Relaxed structures: CaCuO2

In CaCuO2, one Ca atom in 8 was replaced by Fe, Te or Pt. All runs used one cell of 32 atoms, in which the atoms and the lattice relaxed.

Fe substituting for Ca in CaCuO2 (P4/mmm), 1 in 8, spin-polarized, relaxed in r2SCAN (VASP):
{"group": "I-4m2", "cell": {"a": 7.674, "c": 12.683}, "sites": [["Ca", "2a", 0, 0, 0], ["Ca", "2b", 0, 0, 0.5], ["Ca", "2d", 0, 0.5, 0.75], ["Ca", "4e", 0, 0, 0.2547], ["Ca", "4f", 0, 0.5, 0.0031], ["Cu", "16j", 0.2477, 0.2509, 0.3703], ["Fe", "2c", 0, 0.5, 0.25], ["O", "8i", 0, 0.2271, 0.8815], ["O", "8i", 0, 0.2333, 0.3828], ["O", "8i", 0, 0.2668, 0.6284], ["O", "8i", 0, 0.2906, 0.1531]]}

Fe substituting for Ca in CaCuO2 (P4/mmm), 1 in 8, spin-polarized, relaxed in PBEsol (VASP):
{"group": "I-4m2", "cell": {"a": 7.634, "c": 12.635}, "sites": [["Ca", "2a", 0, 0, 0], ["Ca", "2b", 0, 0, 0.5], ["Ca", "2d", 0, 0.5, 0.75], ["Ca", "4e", 0, 0, 0.2548], ["Ca", "4f", 0, 0.5, 0.0036], ["Cu", "16j", 0.248, 0.2512, 0.3699], ["Fe", "2c", 0, 0.5, 0.25], ["O", "8i", 0, 0.2259, 0.8816], ["O", "8i", 0, 0.2317, 0.3835], ["O", "8i", 0, 0.2683, 0.6289], ["O", "8i", 0, 0.2909, 0.1524]]}

Te substituting for Ca in CaCuO2 (P4/mmm), 1 in 8, relaxed in r2SCAN (VASP):
{"group": "Fmm2", "cell": {"a": 10.957, "b": 12.674, "c": 11.038}, "sites": [["Ca", "4a", 0, 0, 0.4956], ["Ca", "8b", 0.25, 0.25, 0.2432], ["Ca", "8c", 0, 0.2469, 0.5057], ["Ca", "8d", 0.2404, 0, 0.2441], ["Cu", "8c", 0, 0.1228, 0.7439], ["Cu", "8c", 0, 0.1314, 0.2491], ["Cu", "16e", 0.2497, 0.1255, 0.5014], ["O", "16e", 0.1154, 0.1063, 0.8821], ["O", "16e", 0.126, 0.1249, 0.6251], ["O", "16e", 0.1266, 0.1317, 0.1263], ["O", "16e", 0.1278, 0.13, 0.3736], ["Te", "4a", 0, 0, 0.9701]]}

Te substituting for Ca in CaCuO2 (P4/mmm), 1 in 8, relaxed in PBEsol (VASP):
{"group": "Fmm2", "cell": {"a": 10.91, "b": 12.565, "c": 10.951}, "sites": [["Ca", "4a", 0, 0, 0.505], ["Ca", "8b", 0.25, 0.25, 0.2588], ["Ca", "8c", 0, 0.247, 0.4978], ["Ca", "8d", 0.2429, 0, 0.7563], ["Cu", "8c", 0, 0.1236, 0.2557], ["Cu", "8c", 0, 0.1302, 0.7525], ["Cu", "16e", 0.2494, 0.1258, 0.5014], ["O", "16e", 0.1163, 0.1087, 0.1195], ["O", "16e", 0.1247, 0.1274, 0.8776], ["O", "16e", 0.1261, 0.126, 0.3762], ["O", "16e", 0.1276, 0.13, 0.6289], ["Te", "4a", 0, 0, 0.0215]]}

Pt substituting for Ca in CaCuO2 (P4/mmm), 1 in 8, relaxed in r2SCAN (VASP):
{"group": "Immm", "cell": {"a": 7.461, "b": 7.85, "c": 12.968}, "sites": [["Ca", "2a", 0, 0, 0], ["Ca", "2b", 0, 0.5, 0.5], ["Ca", "2c", 0, 0, 0.5], ["Ca", "4i", 0, 0, 0.2544], ["Ca", "4j", 0, 0.5, 0.2465], ["Cu", "16o", 0.2458, 0.2493, 0.1207], ["O", "8l", 0, 0.2238, 0.1468], ["O", "8l", 0, 0.2283, 0.3813], ["O", "8m", 0.2108, 0.5, 0.1063], ["O", "8m", 0.2357, 0.5, 0.3737], ["Pt", "2d", 0, 0.5, 0]]}

Pt substituting for Ca in CaCuO2 (P4/mmm), 1 in 8, relaxed in PBEsol (VASP):
{"group": "Immm", "cell": {"a": 7.449, "b": 7.809, "c": 12.878}, "sites": [["Ca", "2a", 0, 0, 0], ["Ca", "2c", 0, 0, 0.5], ["Ca", "2d", 0, 0.5, 0], ["Ca", "4i", 0, 0, 0.2472], ["Ca", "4j", 0, 0.5, 0.2542], ["Cu", "16o", 0.2464, 0.2493, 0.3804], ["O", "8l", 0, 0.2211, 0.3566], ["O", "8l", 0, 0.2259, 0.12], ["O", "8m", 0.209, 0.5, 0.3946], ["O", "8m", 0.233, 0.5, 0.127], ["Pt", "2b", 0, 0.5, 0.5]]}
